Relaxed structures: PtIr3Ge2

In PtIr3Ge2, every Pt atom was replaced by Co or Pd. Each began in the structure of PtIr3Ge2, and the atoms and the lattice relaxed within its symmetry.

PtIr3Ge2 (P-6m2), unstable to distortion according to a learned potential, relaxed in BEEF-vdW (VASP):
{"group": "P-6m2", "cell": {"a": 4.301, "c": 5.649}, "sites": [["Ge", "1a", 0, 0, 0], ["Ge", "1d", "1/3", "2/3", 0.5], ["Ir", "1c", "1/3", "2/3", 0], ["Ir", "2i", "2/3", "1/3", 0.2471], ["Pt", "1b", 0, 0, 0.5]]}

CoIr3Ge2 (P-6m2), unstable to distortion according to a learned potential, relaxed in PBEsol (VASP):
{"group": "P-6m2", "cell": {"a": 4.151, "c": 5.45}, "sites": [["Co", "1b", 0, 0, 0.5], ["Ge", "1a", 0, 0, 0], ["Ge", "1d", "1/3", "2/3", 0.5], ["Ir", "1c", "1/3", "2/3", 0], ["Ir", "2i", "2/3", "1/3", 0.2585]]}

CoIr3Ge2 (P-6m2), unstable to distortion according to a learned potential, relaxed in BEEF-vdW (VASP):
{"group": "P-6m2", "cell": {"a": 4.207, "c": 5.532}, "sites": [["Co", "1b", 0, 0, 0.5], ["Ge", "1a", 0, 0, 0], ["Ge", "1d", "1/3", "2/3", 0.5], ["Ir", "1c", "1/3", "2/3", 0], ["Ir", "2i", "2/3", "1/3", 0.2586]]}

PdIr3Ge2 (P-6m2), unstable to distortion according to a learned potential, relaxed in PBEsol (VASP):
{"group": "P-6m2", "cell": {"a": 4.234, "c": 5.521}, "sites": [["Ge", "1a", 0, 0, 0], ["Ge", "1d", "1/3", "2/3", 0.5], ["Ir", "1c", "1/3", "2/3", 0], ["Ir", "2i", "2/3", "1/3", 0.2494], ["Pd", "1b", 0, 0, 0.5]]}

PdIr3Ge2 (P-6m2), unstable to distortion according to a learned potential, relaxed in BEEF-vdW (VASP):
{"group": "P-6m2", "cell": {"a": 4.298, "c": 5.61}, "sites": [["Ge", "1a", 0, 0, 0], ["Ge", "1d", "1/3", "2/3", 0.5], ["Ir", "1c", "1/3", "2/3", 0], ["Ir", "2i", "2/3", "1/3", 0.2488], ["Pd", "1b", 0, 0, 0.5]]}

CoIr3Ge2 (P-6m2), held on the lattice of PtIr3Ge2, relaxed in r2SCAN (VASP):
{"group": "P-6m2", "cell": {"a": 4.252, "c": 5.6}, "sites": [["Co", "1b", 0, 0, 0.5], ["Ge", "1a", 0, 0, 0], ["Ge", "1d", "1/3", "2/3", 0.5], ["Ir", "1c", "1/3", "2/3", 0], ["Ir", "2i", "2/3", "1/3", 0.26]]}

CoIr3Ge2 (P-6m2), held on the lattice of PtIr3Ge2, relaxed in PBEsol (VASP):
{"group": "P-6m2", "cell": {"a": 4.24, "c": 5.559}, "sites": [["Co", "1b", 0, 0, 0.5], ["Ge", "1a", 0, 0, 0], ["Ge", "1d", "1/3", "2/3", 0.5], ["Ir", "1c", "1/3", "2/3", 0], ["Ir", "2i", "2/3", "1/3", 0.2588]]}

CoIr3Ge2 (P-6m2), held on the lattice of PtIr3Ge2, relaxed in BEEF-vdW (VASP):
{"group": "P-6m2", "cell": {"a": 4.301, "c": 5.649}, "sites": [["Co", "1b", 0, 0, 0.5], ["Ge", "1a", 0, 0, 0], ["Ge", "1d", "1/3", "2/3", 0.5], ["Ir", "1c", "1/3", "2/3", 0], ["Ir", "2i", "2/3", "1/3", 0.2591]]}
